Relaxed structures from a DFT study of As on Te's site in TeO2 (P41212)

They can include metastable forms and reference structures, such as a clean host or a free molecule. Learned potentials proposed many of the starting structures, and made any amorphous part.

A periodic cell (AsO32Te15, charge -1), relaxed in r2SCAN:
48
Lattice="-9.6885 0 0 0 -9.6885 0 -4.8443 -4.8443 7.7035" pbc="T T T"
Te -4.705 -9.551 0.001
As -9.437 -9.446 0.001
Te -4.699 -4.697 0
O -7.946 -6.002 0.492
O -3.113 -6.01 0.505
O -7.916 -1.153 0.469
O -3.129 -1.172 0.506
O -8.945 -8.418 1.366
O -4.144 -8.433 1.411
O -9.002 -3.587 1.405
O -4.146 -3.582 1.411
Te -7.438 -7.159 1.901
Te -2.55 -7.14 1.908
Te -7.421 -2.251 1.884
Te -2.557 -2.258 1.93
O -6.119 -10.329 2.441
O -10.952 -5.506 2.437
O -6.112 -5.485 2.432
O -11.033 -10.339 2.494
O -3.731 -11.462 3.324
O -8.571 -11.433 3.295
O -8.545 -6.599 3.324
O -3.68 -6.605 3.309
Te -4.998 -4.992 3.848
Te -9.838 -9.84 3.858
Te -4.982 -9.826 3.851
Te -9.829 -4.984 3.852
O -6.617 -8.572 4.379
O -11.446 -8.52 4.394
O -11.44 -3.695 4.378
O -6.586 -3.722 4.408
O -5.495 -6.186 5.213
O -10.332 -10.951 5.275
O -5.484 -10.959 5.264
O -10.351 -6.105 5.269
Te -12.001 -12.282 5.805
Te -7.094 -12.262 5.821
Te -11.984 -7.392 5.796
Te -7.1 -7.399 5.774
O -13.273 -8.988 6.294
O -8.427 -8.988 6.295
O -8.429 -4.158 6.298
O -13.257 -4.105 6.338
O -10.842 -12.789 7.212
O -5.998 -12.757 7.233
O -10.854 -7.953 7.199
O -6.014 -7.973 7.198
Te -14.394 -9.551 7.701

A periodic cell (AsO32Te15, charge +1), relaxed in r2SCAN:
48
Lattice="-9.6885 0 0 0 -9.6885 0 -4.8443 -4.8443 7.7035" pbc="T T T"
Te -4.708 -9.581 0.017
As -9.202 -9.195 0.003
Te -4.692 -4.693 0.002
O -8.584 -1.125 0.405
O -3.084 -6.053 0.485
O -7.927 -5.969 0.524
O -3.163 -1.187 0.496
O -4.157 -8.454 1.417
O -8.94 -8.375 1.443
O -9.078 -3.596 1.443
O -4.125 -3.612 1.429
Te -7.635 -2.187 1.839
Te -2.563 -7.152 1.919
Te -2.574 -2.27 1.927
Te -7.288 -7.001 1.962
O -6.209 -10.387 2.421
O -6.056 -5.442 2.406
O -11.007 -10.327 2.47
O -10.974 -5.539 2.454
O -3.738 -11.468 3.323
O -3.711 -6.631 3.32
O -8.6 -11.446 3.366
O -8.467 -6.557 3.359
Te -9.868 -9.758 3.84
Te -5.058 -9.902 3.854
Te -9.841 -4.998 3.853
Te -4.916 -5.027 3.867
O -6.602 -3.762 4.343
O -11.477 -8.56 4.385
O -6.628 -8.591 4.383
O -11.408 -3.632 4.351
O -5.485 -6.173 5.23
O -10.379 -6.136 5.25
O -5.539 -11.058 5.284
O -10.288 -10.906 5.295
Te -11.85 -12.133 5.74
Te -11.993 -7.41 5.787
Te -7.119 -7.421 5.775
Te -7.035 -12.477 5.864
O -13.302 -8.998 6.287
O -8.46 -8.973 6.275
O -8.447 -4.229 6.261
O -13.232 -4.091 6.264
O -10.821 -12.772 7.182
O -6.036 -8.007 7.208
O -10.898 -7.931 7.223
O -5.978 -13.426 7.305
Te -14.427 -9.55 7.689

A periodic cell (AsO32Te15, atomic moments summing to 0.8 μB), relaxed in r2SCAN:
48
Lattice="-9.6885 0 0 0 -9.6885 0 -4.8443 -4.8443 7.7035" pbc="T T T"
Te -4.693 -9.556 0.005
As -9.348 -9.352 0
Te -4.689 -4.689 0
O -7.945 -5.99 0.499
O -3.096 -6.029 0.49
O -3.128 -1.173 0.499
O -8.085 -1.139 0.459
O -8.927 -8.417 1.389
O -4.149 -8.438 1.42
O -9.021 -3.583 1.419
O -4.135 -3.588 1.418
Te -7.381 -7.09 1.921
Te -2.563 -7.138 1.917
Te -2.556 -2.258 1.929
Te -7.479 -2.24 1.891
O -6.145 -10.352 2.435
O -10.962 -5.515 2.444
O -6.105 -5.478 2.428
O -11.007 -10.33 2.469
O -3.719 -11.455 3.327
O -8.572 -11.441 3.337
O -8.531 -6.594 3.328
O -3.699 -6.607 3.317
Te -9.845 -9.818 3.848
Te -5.005 -9.847 3.852
Te -9.833 -4.987 3.853
Te -4.974 -5 3.857
O -6.61 -8.559 4.376
O -11.449 -8.541 4.386
O -11.437 -3.683 4.375
O -6.594 -3.724 4.367
O -5.485 -6.161 5.237
O -5.508 -10.986 5.27
O -10.323 -10.947 5.279
O -10.36 -6.116 5.262
Te -7.082 -12.321 5.814
Te -11.934 -12.224 5.784
Te -11.982 -7.405 5.787
Te -7.101 -7.398 5.775
O -13.281 -8.994 6.284
O -8.432 -8.978 6.286
O -8.426 -4.177 6.283
O -13.258 -4.084 6.315
O -5.982 -12.927 7.245
O -10.833 -12.787 7.205
O -6.016 -7.971 7.204
O -10.873 -7.939 7.214
Te -14.401 -9.538 7.697

A periodic cell (AsO64Te31, charge -1), relaxed in r2SCAN:
96
Lattice="0 9.6885 -7.7035 9.6885 0 -7.7035 -9.6885 0 -7.7035" pbc="T T T"
O -1.338 9.014 -20.638
O 1.128 7.949 -19.798
Te -0.152 9.527 -19.277
Te 4.703 9.547 -19.251
O -1.744 6.001 -18.747
O -0.663 8.415 -17.841
O 4.174 8.413 -17.842
Te -2.276 7.125 -17.332
Te 2.565 7.114 -17.337
O -3.571 5.523 -16.815
O 1.261 5.521 -16.824
O -1.166 1.783 -15.88
O -1.159 6.589 -15.915
O 3.677 6.584 -15.912
Te -4.701 4.987 -15.407
Te 0.144 4.971 -15.411
O -3.11 3.682 -14.892
O 1.74 3.683 -14.91
O -7.904 8.52 -14.933
O -3.099 8.527 -14.899
O 1.741 8.521 -14.904
O 6.554 8.512 -14.901
O 0.723 1.256 -14.035
O -4.165 6.116 -13.999
O 0.679 6.099 -13.999
O 5.517 6.092 -13.995
Te -2.556 2.542 -13.496
Te 2.233 2.513 -13.505
Te -7.418 7.425 -13.515
Te -2.564 7.412 -13.481
Te 2.276 7.4 -13.484
Te 7.114 7.413 -13.478
O -6.111 4.158 -12.971
O -1.27 4.164 -12.98
O 3.555 4.186 -12.963
O -6.111 9.026 -12.96
O -1.276 9.025 -12.971
O 3.562 9.017 -12.969
O -3.68 3.083 -12.079
O 1.128 3.075 -12.08
O 5.984 3.098 -12.076
O -3.689 7.943 -12.067
O 1.147 7.931 -12.082
O 5.963 7.919 -12.072
Te -0.148 4.687 -11.56
Te 4.679 4.706 -11.565
Te 4.687 9.54 -11.551
Te -4.982 4.678 -11.545
Te -0.162 9.537 -11.536
O -6.611 1.13 -11.032
O -1.755 1.149 -11.029
O 3.095 1.146 -11.032
O -6.589 5.986 -11.035
O -1.767 5.965 -11.039
O 3.085 6.011 -11.032
O -0.675 8.353 -10.173
O -5.505 3.556 -10.146
O -0.672 3.564 -10.141
O 4.157 3.579 -10.138
O 9.026 3.58 -10.148
O 4.164 8.42 -10.13
Te -7.174 2.231 -9.603
Te -2.287 2.276 -9.626
Te 2.563 2.284 -9.628
Te 7.427 2.271 -9.592
Te -2.274 7.114 -9.631
Te 2.543 7.133 -9.614
O -8.424 0.715 -9.073
O -3.586 0.677 -9.111
O 1.263 0.678 -9.115
O 6.097 0.673 -9.115
O -3.593 5.515 -9.115
O 1.261 5.518 -9.118
O -6.001 1.741 -8.2
O -1.165 1.741 -8.206
O 3.679 1.75 -8.208
O -1.174 6.555 -8.21
O 3.684 6.579 -8.218
Te -4.715 0.143 -7.7
Te 0.141 0.14 -7.704
Te 4.982 0.135 -7.703
As -9.452 0.223 -7.701
Te -4.713 4.973 -7.704
Te 0.136 4.982 -7.705
O -3.104 3.674 -7.199
O 1.75 3.677 -7.199
O -4.166 1.257 -6.286
O 0.68 1.261 -6.291
O 5.519 1.258 -6.289
O 0.675 6.096 -6.292
Te -2.574 2.564 -5.773
Te 2.283 2.563 -5.778
O -1.278 4.174 -5.267
O 1.144 3.094 -4.375
Te -0.141 4.702 -3.86
O -1.737 1.131 -3.312

A periodic cell (AsO64Te31, charge +1), relaxed in r2SCAN:
96
Lattice="0 9.6885 -7.7035 9.6885 0 -7.7035 -9.6885 0 -7.7035" pbc="T T T"
O -1.39 9.113 -20.651
O 1.004 7.938 -19.785
Te 4.6 9.564 -19.339
Te -0.261 9.635 -19.247
O -1.7 5.952 -18.688
O 4.096 8.442 -17.909
O -0.753 8.499 -17.829
Te 2.554 7.142 -17.377
Te -2.276 7.103 -17.32
O -3.591 5.498 -16.822
O 1.269 5.517 -16.838
O 3.697 6.614 -15.973
O -1.144 6.59 -15.897
As 0.497 0.504 -15.409
Te -4.717 4.971 -15.408
Te 0.176 5.011 -15.394
O -8.722 8.556 -14.985
O -3.083 3.681 -14.899
O 1.835 3.775 -14.877
O -3.1 8.545 -14.92
O 6.542 8.518 -14.909
O 1.779 8.557 -14.912
O 0.744 1.369 -13.99
O -4.189 6.096 -13.994
O 5.536 6.144 -13.995
O 0.7 6.158 -13.994
Te -7.696 7.519 -13.58
Te -2.573 2.591 -13.455
Te -2.586 7.414 -13.495
Te 2.34 7.411 -13.531
Te 7.135 7.448 -13.482
Te 2.421 2.717 -13.431
O -6.107 4.199 -12.995
O -1.24 4.164 -12.964
O 3.684 4.238 -12.959
O -1.192 8.938 -12.987
O 3.598 9.033 -12.981
O -6.266 9.062 -13.026
O -3.699 3.153 -12.069
O 1.24 7.909 -12.069
O -3.74 7.99 -12.13
O 6.029 3.058 -11.987
O 1.238 3.206 -12.049
O 5.987 7.907 -12.048
Te -4.979 4.801 -11.622
Te -0.056 9.43 -11.57
Te 4.746 9.543 -11.566
Te -0.147 4.748 -11.546
Te 4.8 4.709 -11.492
O -6.485 1.24 -11.063
O 3.059 1.206 -11.066
O -6.63 6.03 -11.125
O -1.782 5.99 -11.065
O -1.782 1.243 -11.045
O 3.153 5.992 -11.046
O -5.45 3.685 -10.154
O -0.578 8.303 -10.164
O 9.058 3.426 -10.085
O -0.657 3.601 -10.131
O 4.198 3.584 -10.116
O 4.162 8.451 -10.147
Te -6.972 2.424 -9.682
Te 2.591 7.116 -9.657
Te -2.279 2.342 -9.581
Te 2.556 2.298 -9.617
Te -2.242 7.137 -9.63
Te 7.513 1.995 -9.536
O 6.065 0.62 -9.147
O -3.532 0.701 -9.118
O 1.267 0.699 -9.128
O -8.328 0.752 -9.124
O -3.545 5.537 -9.118
O 1.266 5.519 -9.109
O 3.688 1.737 -8.22
O -5.916 1.835 -8.236
O -1.132 1.781 -8.201
O -1.17 6.543 -8.205
O 3.684 6.606 -8.215
O 8.55 0.972 -8.129
Te 4.957 0.122 -7.678
Te -4.679 0.177 -7.719
Te 0.157 0.158 -7.705
Te -4.666 5.023 -7.705
Te 0.122 4.957 -7.731
O 1.736 3.689 -7.188
O -3.075 3.696 -7.139
O -4.172 1.269 -6.274
O 0.698 1.267 -6.281
O 5.519 1.265 -6.299
O 0.619 6.067 -6.263
Te 2.296 2.557 -5.79
Te -2.547 2.554 -5.735
O -1.249 4.098 -5.204
O 1.202 3.06 -4.343
Te -0.127 4.602 -3.773
O -1.752 1.007 -3.329

A periodic cell (AsO64Te31, atomic moments summing to 0.8 μB), relaxed in r2SCAN:
96
Lattice="0 9.6885 -7.7035 9.6885 0 -7.7035 -9.6885 0 -7.7035" pbc="T T T"
O -1.318 9.037 -20.673
O 1.103 7.94 -19.784
Te 4.67 9.543 -19.279
Te -0.178 9.556 -19.276
O -1.739 5.98 -18.729
O 4.155 8.418 -17.862
O -0.688 8.43 -17.847
Te -2.278 7.118 -17.33
Te 2.561 7.121 -17.344
O -3.582 5.522 -16.819
O 1.262 5.521 -16.827
O -1.155 6.591 -15.91
O 3.685 6.59 -15.929
Te -4.704 4.985 -15.407
Te 0.147 4.989 -15.405
O -3.094 3.673 -14.902
O 1.765 3.704 -14.901
O -8.098 8.547 -14.95
O -3.099 8.533 -14.904
O 1.748 8.528 -14.903
O 6.568 8.516 -14.908
O 0.74 1.28 -14.012
O -4.167 6.106 -13.995
O 0.683 6.113 -13.994
O 5.527 6.11 -13.993
Te -2.571 2.557 -13.477
Te 2.307 2.595 -13.474
Te -7.494 7.443 -13.523
Te -2.572 7.411 -13.484
Te 2.289 7.404 -13.49
Te 7.128 7.418 -13.488
O -6.117 4.177 -12.974
O -1.272 4.171 -12.971
O 3.589 4.196 -12.967
O -6.161 9.029 -12.989
O -1.26 9.002 -12.966
O 3.569 9.021 -12.968
O -3.7 3.104 -12.074
O 1.16 3.112 -12.075
O 5.996 3.086 -12.051
O -3.711 7.949 -12.085
O 1.164 7.924 -12.072
O 5.986 7.925 -12.071
Te -4.985 4.716 -11.57
Te -0.154 4.707 -11.555
Te 4.706 9.535 -11.556
Te 4.716 4.703 -11.541
Te -0.133 9.511 -11.539
O -6.602 5.998 -11.061
O -6.575 1.162 -11.036
O -1.764 1.166 -11.039
O 3.086 1.161 -11.046
O -1.763 5.988 -11.04
O 3.105 5.99 -11.037
O 9.028 3.53 -10.121
O -5.493 3.591 -10.143
O -0.669 3.571 -10.142
O 4.176 3.573 -10.136
O -0.652 8.372 -10.14
O 4.169 8.419 -10.139
Te 7.443 2.195 -9.587
Te -7.093 2.307 -9.636
Te -2.284 2.289 -9.62
Te 2.561 2.28 -9.624
Te -2.27 7.129 -9.622
Te 2.557 7.118 -9.634
O -8.406 0.739 -9.097
O -3.574 0.682 -9.117
O 1.264 0.683 -9.12
O 6.092 0.654 -9.129
O -3.577 5.527 -9.117
O 1.258 5.524 -9.114
O 8.548 1.593 -8.16
O -1.159 1.749 -8.208
O 3.687 1.743 -8.213
O -5.983 1.766 -8.21
O -1.171 6.568 -8.202
O 3.674 6.595 -8.208
Te -4.699 0.146 -7.706
Te 0.147 0.146 -7.704
Te 4.98 0.127 -7.699
As -9.346 0.341 -7.703
Te -4.698 4.99 -7.704
Te 0.128 4.979 -7.709
O -3.099 3.683 -7.182
O 1.742 3.686 -7.194
O -4.167 1.261 -6.284
O 0.684 1.263 -6.287
O 5.525 1.257 -6.293
O 0.655 6.091 -6.278
Te -2.568 2.56 -5.766
Te 2.28 2.561 -5.782
O -1.273 4.156 -5.248
O 1.159 3.086 -4.361
Te -0.146 4.671 -3.832
O -1.747 1.104 -3.327

A periodic cell (AsO32Te15, charge +1), relaxed in HSE06:
48
Lattice="-9.6885 0 0 0 -9.6885 0 -4.8443 -4.8443 7.7035" pbc="T T T"
Te -4.69 -9.565 0.026
As -9.195 -9.191 0.002
Te -4.677 -4.677 0.001
O -8.682 -1.105 0.415
O -3.095 -6.039 0.495
O -7.924 -5.949 0.528
O -3.183 -1.19 0.498
O -8.938 -8.368 1.416
O -4.13 -8.445 1.409
O -9.077 -3.586 1.435
O -4.119 -3.608 1.424
Te -7.685 -2.147 1.814
Te -2.572 -7.127 1.921
Te -2.596 -2.259 1.927
Te -7.3 -6.979 1.957
O -6.22 -10.389 2.424
O -6.051 -5.456 2.416
O -11.031 -10.326 2.479
O -10.967 -5.545 2.458
O -3.749 -11.466 3.317
O -8.623 -11.429 3.336
O -3.701 -6.62 3.322
O -8.468 -6.541 3.347
Te -9.895 -9.763 3.834
Te -5.077 -9.921 3.853
Te -4.919 -5.051 3.873
Te -9.846 -5.002 3.854
O -6.624 -8.597 4.389
O -11.466 -8.549 4.384
O -6.585 -3.782 4.372
O -11.389 -3.628 4.36
O -5.481 -6.192 5.223
O -10.387 -6.126 5.246
O -5.543 -11.068 5.28
O -10.301 -10.9 5.287
Te -11.827 -12.144 5.748
Te -11.97 -7.417 5.784
Te -7.105 -7.44 5.776
Te -6.993 -12.528 5.891
O -13.293 -8.971 6.295
O -8.454 -8.964 6.28
O -8.434 -4.229 6.271
O -13.22 -4.091 6.289
O -10.8 -12.77 7.179
O -6.037 -8.027 7.207
O -10.884 -7.941 7.21
O -5.954 -13.525 7.293
Te -14.41 -9.532 7.681

A periodic cell (AsO32Te15, charge -1), relaxed in HSE06:
48
Lattice="-9.6885 0 0 0 -9.6885 0 -4.8443 -4.8443 7.7035" pbc="T T T"
Te -4.687 -9.53 0.002
As -9.43 -9.44 0.003
Te -4.688 -4.686 0
O -7.953 -5.998 0.492
O -3.119 -6.009 0.506
O -7.918 -1.16 0.475
O -3.138 -1.171 0.509
O -8.933 -8.421 1.359
O -4.131 -8.431 1.412
O -8.989 -3.586 1.404
O -4.134 -3.588 1.407
Te -7.461 -7.149 1.892
Te -2.568 -7.121 1.909
Te -7.431 -2.24 1.891
Te -2.573 -2.246 1.932
O -6.116 -10.339 2.443
O -10.952 -5.512 2.439
O -6.11 -5.498 2.44
O -11.037 -10.353 2.491
O -8.572 -11.416 3.29
O -3.731 -11.448 3.32
O -8.547 -6.588 3.315
O -3.678 -6.589 3.31
Te -9.852 -9.856 3.849
Te -4.998 -9.842 3.852
Te -9.843 -4.998 3.851
Te -5.013 -5.005 3.856
O -6.604 -8.571 4.383
O -11.432 -8.52 4.393
O -11.43 -3.7 4.388
O -6.57 -3.725 4.413
O -5.509 -6.19 5.215
O -10.345 -10.951 5.266
O -5.496 -10.956 5.262
O -10.359 -6.105 5.265
Te -11.994 -12.306 5.814
Te -7.083 -12.274 5.815
Te -11.965 -7.411 5.794
Te -7.09 -7.415 5.772
O -13.273 -8.976 6.292
O -8.432 -8.977 6.298
O -13.259 -4.094 6.347
O -8.429 -4.146 6.299
O -10.84 -12.797 7.211
O -6.005 -12.759 7.229
O -10.854 -7.96 7.198
O -6.013 -7.982 7.194
Te -14.373 -9.532 7.701

A periodic cell (AsO32Te15, net moment 1 μB), relaxed in HSE06:
48
Lattice="-9.6885 0 0 0 -9.6885 0 -4.8443 -4.8443 7.7035" pbc="T T T"
Te -4.675 -9.541 0.005
As -9.317 -9.321 0
Te -4.674 -4.674 0
O -7.936 -5.974 0.505
O -3.106 -6.028 0.493
O -3.14 -1.177 0.498
O -8.118 -1.123 0.475
O -8.943 -8.392 1.384
O -4.13 -8.441 1.416
O -9.021 -3.578 1.419
O -4.13 -3.595 1.419
Te -7.389 -7.067 1.922
Te -2.575 -7.119 1.919
Te -2.578 -2.254 1.924
Te -7.509 -2.22 1.893
O -6.156 -10.358 2.439
O -10.967 -5.52 2.449
O -6.091 -5.5 2.436
O -11.006 -10.347 2.46
O -8.579 -11.427 3.34
O -3.723 -11.442 3.317
O -8.524 -6.572 3.323
O -3.698 -6.599 3.319
Te -9.865 -9.822 3.84
Te -5.026 -9.868 3.853
Te -9.847 -5.002 3.853
Te -4.979 -5.019 3.866
O -6.598 -8.563 4.387
O -11.443 -8.538 4.384
O -11.416 -3.676 4.38
O -6.582 -3.731 4.364
O -5.505 -6.158 5.247
O -5.516 -10.997 5.266
O -10.346 -10.932 5.27
O -10.365 -6.12 5.257
Te -7.063 -12.352 5.813
Te -11.911 -12.233 5.783
Te -11.964 -7.417 5.785
Te -7.097 -7.42 5.781
O -13.284 -8.974 6.289
O -8.438 -8.973 6.286
O -8.419 -4.178 6.285
O -13.232 -4.102 6.321
O -5.964 -12.958 7.229
O -10.815 -12.779 7.199
O -6.019 -7.983 7.206
O -10.873 -7.948 7.211
Te -14.386 -9.52 7.697

A periodic cell (AsO32Te15, charge +1), relaxed in DD-RSH-CAM:
48
Lattice="-9.6885 0 0 0 -9.6885 0 -4.8443 -4.8443 7.7035" pbc="T T T"
Te -4.666 -9.53 0.033
As -9.164 -9.16 0.001
Te -4.658 -4.659 0.002
O -3.11 -5.981 0.542
O -3.211 -1.16 0.531
O -8.768 -1.065 0.458
O -7.905 -5.889 0.568
O -4.107 -8.407 1.381
O -8.929 -8.301 1.379
O -9.08 -3.559 1.404
O -4.129 -3.575 1.397
Te -7.74 -2.115 1.781
Te -2.59 -7.087 1.92
Te -2.643 -2.242 1.928
Te -7.317 -6.946 1.962
O -6.259 -10.414 2.448
O -11.098 -10.331 2.509
O -10.983 -5.551 2.489
O -6.063 -5.466 2.458
O -3.795 -11.47 3.292
O -8.676 -11.411 3.276
O -3.708 -6.604 3.307
O -8.486 -6.518 3.326
Te -9.933 -9.783 3.812
Te -5.122 -9.966 3.853
Te -4.937 -5.088 3.894
Te -9.856 -5.011 3.853
O -11.45 -8.554 4.401
O -6.627 -8.643 4.413
O -6.568 -3.835 4.43
O -11.364 -3.645 4.38
O -10.31 -10.911 5.247
O -5.488 -6.256 5.194
O -10.393 -6.142 5.215
O -5.57 -11.107 5.256
Te -11.791 -12.163 5.742
Te -7.086 -7.489 5.777
Te -11.934 -7.432 5.785
Te -6.961 -12.585 5.922
O -8.421 -8.973 6.308
O -13.254 -8.949 6.325
O -8.406 -4.234 6.3
O -13.152 -4.081 6.325
O -10.738 -12.751 7.139
O -5.914 -13.61 7.249
O -6.006 -8.055 7.176
O -10.825 -7.956 7.161
Te -14.376 -9.51 7.673

A periodic cell (AsO32Te15, charge -1), relaxed in DD-RSH-CAM:
48
Lattice="-9.6885 0 0 0 -9.6885 0 -4.8443 -4.8443 7.7035" pbc="T T T"
Te -4.663 -9.504 0.002
As -9.407 -9.417 0.003
Te -4.665 -4.664 0
O -7.962 -5.969 0.521
O -3.129 -5.983 0.533
O -7.924 -1.135 0.504
O -3.151 -1.145 0.54
O -8.921 -8.391 1.33
O -4.121 -8.404 1.387
O -8.98 -3.559 1.378
O -4.127 -3.564 1.382
Te -7.485 -7.126 1.889
Te -2.594 -7.095 1.911
Te -7.454 -2.217 1.895
Te -2.6 -2.226 1.934
O -11.065 -10.37 2.516
O -6.14 -10.352 2.469
O -10.978 -5.524 2.466
O -6.131 -5.512 2.47
O -8.599 -11.4 3.264
O -3.755 -11.436 3.295
O -8.573 -6.575 3.286
O -3.702 -6.578 3.289
Te -9.876 -9.877 3.843
Te -5.024 -9.867 3.852
Te -9.867 -5.021 3.851
Te -5.034 -5.029 3.862
O -6.592 -8.596 4.408
O -11.421 -8.544 4.413
O -6.554 -3.752 4.439
O -11.418 -3.725 4.416
O -10.359 -10.973 5.236
O -5.509 -10.981 5.236
O -5.525 -6.218 5.189
O -10.371 -6.131 5.238
Te -11.97 -12.33 5.817
Te -7.061 -12.297 5.81
Te -11.939 -7.438 5.792
Te -7.07 -7.442 5.771
O -13.246 -8.966 6.317
O -8.409 -8.97 6.323
O -8.403 -4.137 6.325
O -13.23 -4.082 6.376
O -10.811 -12.806 7.182
O -5.98 -12.765 7.201
O -10.827 -7.97 7.171
O -5.987 -7.995 7.163
Te -14.346 -9.507 7.701

A periodic cell (AsO32Te15, net moment 1 μB), relaxed in DD-RSH-CAM:
48
Lattice="-9.6885 0 0 0 -9.6885 0 -4.8443 -4.8443 7.7035" pbc="T T T"
Te -4.652 -9.52 0.009
As -9.29 -9.293 0.001
Te -4.664 -4.664 0
O -3.12 -5.993 0.533
O -7.941 -5.933 0.543
O -3.155 -1.152 0.53
O -8.161 -1.082 0.499
O -8.933 -8.356 1.354
O -4.114 -8.411 1.385
O -4.127 -3.568 1.386
O -9.024 -3.541 1.387
Te -2.592 -7.094 1.923
Te -7.404 -7.037 1.926
Te -7.545 -2.186 1.881
Te -2.608 -2.235 1.928
O -11.041 -10.363 2.486
O -6.189 -10.371 2.467
O -10.989 -5.529 2.481
O -6.112 -5.509 2.469
O -8.612 -11.408 3.303
O -3.756 -11.436 3.289
O -8.544 -6.553 3.297
O -3.719 -6.586 3.295
Te -9.895 -9.843 3.831
Te -5.054 -9.897 3.852
Te -9.862 -5.017 3.852
Te -5 -5.049 3.873
O -11.43 -8.56 4.408
O -6.592 -8.597 4.415
O -6.563 -3.765 4.402
O -11.398 -3.697 4.407
O -10.355 -10.954 5.236
O -5.528 -11.031 5.238
O -5.52 -6.195 5.219
O -10.374 -6.143 5.224
Te -7.029 -12.387 5.825
Te -11.882 -12.247 5.78
Te -7.079 -7.45 5.777
Te -11.939 -7.435 5.782
O -13.254 -8.958 6.319
O -8.411 -8.971 6.319
O -8.384 -4.18 6.318
O -13.197 -4.091 6.351
O -5.923 -13.003 7.205
O -10.775 -12.784 7.16
O -10.837 -7.963 7.171
O -5.995 -7.998 7.173
Te -14.363 -9.496 7.695

A periodic cell (AsO32Te15, charge +1), relaxed in r2SCAN:
48
Lattice="-9.6885 0 0 0 -9.6885 0 -4.8443 -4.8443 7.7035" pbc="T T T"
Te -4.708 -9.575 0.026
As -9.199 -9.195 0
Te -4.688 -4.689 0.004
O -8.684 -1.126 0.414
O -3.081 -6.038 0.495
O -7.906 -5.946 0.527
O -3.175 -1.188 0.491
O -8.946 -8.356 1.43
O -4.142 -8.447 1.417
O -9.08 -3.596 1.445
O -4.128 -3.605 1.431
Te -7.671 -2.167 1.829
Te -2.557 -7.142 1.924
Te -2.581 -2.267 1.926
Te -7.285 -7 1.959
O -6.215 -10.38 2.416
O -6.048 -5.449 2.411
O -11.031 -10.308 2.471
O -10.969 -5.532 2.459
O -3.747 -11.473 3.321
O -3.702 -6.632 3.329
O -8.623 -11.444 3.354
O -8.465 -6.552 3.356
Te -9.879 -9.753 3.83
Te -5.068 -9.913 3.853
Te -9.829 -4.985 3.854
Te -4.91 -5.037 3.876
O -6.633 -8.597 4.385
O -11.476 -8.548 4.379
O -6.602 -3.784 4.352
O -11.399 -3.625 4.35
O -5.467 -6.193 5.232
O -10.373 -6.129 5.247
O -5.535 -11.064 5.288
O -10.293 -10.895 5.293
Te -11.846 -12.13 5.744
Te -11.985 -7.4 5.783
Te -7.114 -7.428 5.778
Te -7.014 -12.516 5.873
O -13.295 -8.982 6.29
O -8.453 -8.975 6.276
O -8.446 -4.233 6.26
O -13.207 -4.099 6.271
O -10.797 -12.751 7.178
O -6.037 -8.019 7.215
O -10.882 -7.927 7.211
O -5.975 -13.529 7.29
Te -14.421 -9.55 7.681

A periodic cell (AsO32Te15, charge +1), relaxed in r2SCAN:
48
Lattice="-9.6885 0 0 0 -9.6885 0 -4.8443 -4.8443 7.7035" pbc="T T T"
Te -4.704 -9.565 0.026
As -9.205 -9.2 0
Te -4.686 -4.688 0.003
O -8.746 -1.145 0.438
O -3.076 -6.028 0.497
O -7.89 -5.938 0.524
O -3.187 -1.189 0.49
O -4.139 -8.445 1.417
O -8.959 -8.326 1.416
O -4.129 -3.6 1.43
O -9.076 -3.606 1.456
Te -7.678 -2.177 1.828
Te -2.555 -7.137 1.919
Te -2.588 -2.267 1.923
Te -7.283 -6.999 1.955
O -6.211 -10.385 2.417
O -6.036 -5.454 2.404
O -11.044 -10.302 2.479
O -10.964 -5.532 2.459
O -3.75 -11.476 3.325
O -3.689 -6.631 3.333
O -8.626 -11.447 3.359
O -8.461 -6.548 3.352
Te -9.886 -9.754 3.834
Te -5.063 -9.908 3.854
Te -9.824 -4.98 3.855
Te -4.908 -5.039 3.873
O -6.605 -3.784 4.345
O -6.634 -8.598 4.379
O -11.475 -8.531 4.377
O -11.395 -3.62 4.351
O -5.461 -6.2 5.223
O -10.374 -6.123 5.249
O -5.54 -11.059 5.289
O -10.298 -10.882 5.301
Te -11.844 -12.131 5.747
Te -11.984 -7.393 5.789
Te -7.11 -7.437 5.781
Te -7.025 -12.521 5.874
O -8.452 -4.231 6.25
O -13.29 -8.982 6.289
O -8.446 -8.976 6.276
O -13.177 -4.11 6.287
O -10.786 -12.737 7.181
O -6.034 -8.032 7.216
O -10.872 -7.923 7.208
O -5.996 -13.588 7.267
Te -14.409 -9.548 7.679
